Orthorhombic CsRbLi2I4 from first principles

This crystal was modelled from CsLiI2 (Immm) by replacing 50% of the Cs by Rb in an ordered pattern.

The geometry is from r2SCAN (our DFT code, 500 eV cutoff) under symmetry constraints. Single-point runs followed with the hybrid DD-RSH-CAM (VASP). Values from PBEsol (our DFT code) and the machine-learned potential PET-OMat-S follow a separate relaxation.

Computing times, on virtual CPUs of a shared AMD EPYC server
Method | k-points | One run
r2SCAN (our DFT code) | 5×5×5 | 96 s on 1 CPU
PBEsol (our DFT code) | 5×5×5 | 66 s on 1 CPU
r2SCAN+D3(BJ)-ATM (our DFT code) | 5×5×5 | 2.2 min on 1 CPU
HSE06 (Quantum ESPRESSO) | 3×3×3 | not given
DD-RSH-CAM (VASP) | 3×3×3 | not given
PET-OMat-S | n/a | under 1 s on 1 CPU
One run is the wall time to compute the 8-atom cell from scratch, at fixed geometry with those k-points, plus any analysis of its bands, orbitals and charges, which differs between methods. One run of DD-RSH-CAM (VASP) leaves out the run for its permittivity.

Spin-orbit coupling is left out of the properties listed below, though the crystal holds I. The formation energy's elemental references include the I2 molecule. DD-RSH-CAM is a range-separated dielectric-dependent hybrid on PBE, with full exact exchange at short range and a share 1/ε∞ at long range. Its range is here the published mean, and isn't fitted. By the cell's electronic permittivity in r2SCAN, 1/ε∞ is 34.2%.

Property | r2SCAN | PBEsol | PET-OMat-S | DD-RSH-CAM
Band gap (eV) | 4.35 | 3.64 | n/a | 6.23
Formation energy (eV/atom) | −1.689 | −1.522 | −1.481 | n/a
Volume per atom (Å³) | 41.66 | 39.67 | 42.83 | n/a
Harmonic-mean electron mass (m_e) | 0.358 | 0.331 | n/a | n/a
Mean electronic permittivity | 2.92 | 3.21 | n/a | n/a

In r2SCAN the valence edge is mainly I p. AK13 in the program VASP disagrees on the harmonic-mean electron mass, giving 0.824 m_e.

At 0 K, r2SCAN finds a vibration that is very soft or unstable.

{"space_group": "Imm2 (No. 44)", "abc_angstrom": [4.713, 8.282, 17.078], "angles": [90, 90, 90], "sites": [["Li", "2a", 0, 0, 0.8993], ["Li", "2a", 0, 0, 0.102], ["I", "4d", 0, 0.2577, 0.0025], ["I", "2b", 0, 0.5, 0.3057], ["I", "2b", 0.5, 0, 0.1894], ["Rb", "2a", 0, 0, 0.6344], ["Cs", "2a", 0, 0, 0.3643]]}

Cs has 6 I at 3.80 to 3.89 Å; Rb has 6 I at 3.76 to 3.83 Å; Li has 4 I at 2.73 to 2.85 Å.